MgGeZn2S4 (Pmm2)

MgGeZn2S4 was modelled from MgSnZn2O4 (Pmm2; itself made from SnO by substitution) by replacing Sn by Ge, then replacing O by S.

HSE06: hybrid DFT (our DFT code), gave the structure
r2SCAN: meta-GGA DFT (our DFT code), relaxed for itself
MACE-MPA-0: machine-learned potential, relaxed for itself
r2SCAN+rVV10: meta-GGA DFT (our DFT code), relaxed for itself

Computing times, on virtual CPUs of a shared AMD EPYC server
Method | k-points | One run
HSE06 (our DFT code) | 8×4×6 | 76 s on 4 CPUs
r2SCAN (our DFT code) | 8×4×6 | 98 s on 1 CPU
r2SCAN+rVV10 (our DFT code) | 8×4×6 | 74 s on 1 CPU
TASK (VASP) | 8×4×6 | not given
DD-r2SCANH (VASP) | 4×2×3 | not given
MACE-MPA-0 | n/a | under 1 s on 1 CPU
One run is the wall time to compute the 8-atom cell from scratch, at fixed geometry with those k-points, plus any analysis of its bands, orbitals and charges, which differs between methods. One run of DD-r2SCANH (VASP) leaves out the run for its permittivity.

A machine-learned potential finds that this structure, once disturbed, distorts and gains at least 14 meV per atom. The formation energy's elemental references include the S8 molecule.

Orthorhombic, Pmm2 (No. 25), with a = 3.834 Å, b = 8.820 Å, c = 5.931 Å
S 1c (1/2, 0, 0.623), 2g (0, 0.203, 0.099), 1d (1/2, 1/2, 0.881)
Mg 1a (0, 0, 0.374)
Zn 2h (1/2, 0.203, 0.886)
Ge 1b (0, 1/2, 0.152)

Mg has 4 S at 2.42 Å; Zn has 4 S at 2.30 to 2.62 Å; Ge has 4 S at 2.50 to 2.64 Å.

Band gap (eV): HSE06 gives 2.09, r2SCAN gives 1.59, r2SCAN+rVV10 gives 1.54
Formation energy (eV/atom): HSE06 gives −0.784, r2SCAN gives −0.807, MACE-MPA-0 gives −0.683, r2SCAN+rVV10 gives −0.824
Volume per atom (Å³): HSE06 gives 25.07, r2SCAN gives 24.76, MACE-MPA-0 gives 25.30, r2SCAN+rVV10 gives 24.35
Bulk modulus (GPa): MACE-MPA-0 gives 35
Harmonic-mean hole mass (m_e): r2SCAN gives 0.77, r2SCAN+rVV10 gives 0.75

In HSE06 the gap is indirect. The hybrid DD-r2SCANH in the program VASP disagrees on the band gap, giving 2.68 eV.

At 0 K, HSE06 finds a vibration that is very soft or unstable.